Crystal record: AuSn2Sb (R3m)

The starting structure is a calculated one from the Alexandria database (agm005110272).

Method
The DFT code relaxed the cell in r2SCAN, with the DFT code's soft PAW datasets, plane waves to 500 eV, Gaussian smearing of 0.1 eV. A copy was also relaxed with PBEsol.

Computing times, on virtual CPUs of a shared AMD EPYC server
Method | k-points | One run
r2SCAN | 10×10×10 | 69 s on 1 CPU
PBEsol | 10×10×10 | 47 s on 1 CPU
r2SCAN+SOC | 10×10×10 | 79 s on 2 CPUs
HSE06 | 8×8×8 | 65 s on 6 CPUs
One run is the wall time to compute the 4-atom cell from scratch, at fixed geometry with those k-points, plus any analysis of its bands, orbitals and charges, which differs between methods.

The plasma energy is the unscreened one, from the bands' slopes on the Fermi surface, which was sampled on a fine grid of its own, and not on the k-mesh. It is not the plasmon's energy, which is shifted by transitions between bands. Among metals that have been measured, Drude fits to optical data mostly come within 10% of such values for simple and noble metals. They are up to about 40% lower for transition metals and their compounds, and lower still for strongly correlated ones. The mean over directions is a root mean square. Spin-orbit coupling can matter with Au: in tests on metals with 5d elements, it lowered the plasma energy by 5% typically and 17% at most. The product ρλ of resistivity and mean free path follows from the Fermi surface alone, which was sampled on a fine grid of its own, and not on the k-mesh. It assumes one mean free path λ for all electrons, and gives neither ρ nor λ by itself. The smaller it is, the less resistivity a thin film's or wire's surfaces add. As a guide to real films it is rough: among metals that have been measured, fits to resistivity against thickness match it for some, and are larger for most, at times tenfold. The mean over directions is a harmonic one, and can be far from the value in any one direction: here the values in the basal plane and along c differ by a factor of up to 2.3. Spin-orbit coupling can matter with Au: in tests on W and Pt, it raised ρλ by 10 to 25%.

Properties
Property | r2SCAN | PBEsol
Formation energy (eV/atom) | 0.024 | −0.053
Volume per atom (Å³) | 26.46 | 25.79
Drude plasma energy (mean over directions), in eV | 6.96 | 7.15
Resistivity times mean free path, ρλ (mean over directions), in 10⁻¹⁶ Ω m² | 11.0 | 10.3

It has no band gap in r2SCAN. It has none in HSE06 either.

Stability
At 0 K, PBEsol finds an imaginary vibration in a supercell of 256 atoms, which may only come from too few k-points. In r2SCAN it is unstable against its elements.

Structure
data_AuSn2Sb
_symmetry_space_group_name_H-M 'R3m'
_symmetry_Int_Tables_number 160
_cell_length_a 4.224
_cell_length_b 4.224
_cell_length_c 20.553
_cell_angle_alpha 90
_cell_angle_beta 90
_cell_angle_gamma 120
loop_
_atom_site_label
_atom_site_fract_x
_atom_site_fract_y
_atom_site_fract_z
Sn1 0 0 0.5966
Sn2 0 0 0.4092
Sb1 0 0 0.1654
Au1 0 0 0.9995